Ti6Tl2O (Fm-3m)

This crystal was derived from Ti6In2O (C2/m) by relaxing it anew from a structure of space group Fm-3m, then replacing In by Tl.

VASP relaxed the cell in r2SCAN, with PBE PAW potentials (O, Ti_sv, Tl_d), a 520 eV cutoff, Gaussian smearing of 0.02 eV. A copy was also relaxed with the hybrid HSE06 (VASP), PBEsol (VASP) and the machine-learned potential SevenNet-0.

Computing times, on virtual CPUs of a shared AMD EPYC server
Method | k-points | One run
r2SCAN (VASP) | 5×5×5 | not given
PBEsol (VASP) | 5×5×5 | not given
SCAN (VASP) | 5×5×5 | not given
MS-B86bl (VASP) | 5×5×5 | not given
PBEsol0 (VASP) | 3×3×3 | not given
HSE06 (VASP) | 3×3×3 | not given
SevenNet-0 | n/a | under 1 s on 1 CPU
PBEsol+DMFT (w2dynamics) | 10×10×10 | 7.4 min on 8 CPUs
One run is the wall time to compute the 9-atom cell from scratch, at fixed geometry with those k-points, plus any analysis of its bands, orbitals and charges, which differs between methods. Semilocal runs correct the energies, forces and stresses of HSE06 (VASP) for a coarse k-mesh, and a single run's time leaves them out. DMFT's k-points and times are for primitive cells, which can have fewer atoms, and one run covers its bands and all the iterations of its loop.

Spin-orbit coupling is left out of the properties listed below, though the crystal holds Tl. The HSE06 k-mesh is coarse, which can put its gap about 0.1 eV off.

Cubic, Fm-3m (No. 225), with a = 8.365 Å
O 4a (0, 0, 0)
Ti 24e (0, 0, 0.260)
Tl 8c (1/4, 1/4, 1/4)

At 0 K, PBEsol finds no imaginary vibration at the zone centre.

Property | r2SCAN | HSE06 | PBEsol | SevenNet-0
Band gap (eV) | 0.09 | 0.20 | 0.02 | n/a
Formation energy (eV/atom) | −0.685 | −0.638 | −0.693 | −0.609
Volume per atom (Å³) | 16.26 | 16.05 | 15.80 | 16.65
Bulk modulus (GPa) | 136 | n/a | 140 | 139
Shear modulus (GPa) | 55 | n/a | 52 | 30
Debye temperature from elasticity (K) | 344 | n/a | 333 | 256
Highest TO phonon at Γ (cm⁻¹) | n/a | n/a | 424 | 395

Dynamical mean-field theory (PBEsol+DMFT in w2dynamics; U = 4.6 eV and J = 0.57 eV on Ti d; a static U of 8 eV on O p) describes the paramagnet at 600 K. Such results depend on U and J, and some true Mott insulators stay metals. The paramagnet is a semimetal, or has a gap too narrow to survive at this temperature. It has no large unscreened d moment.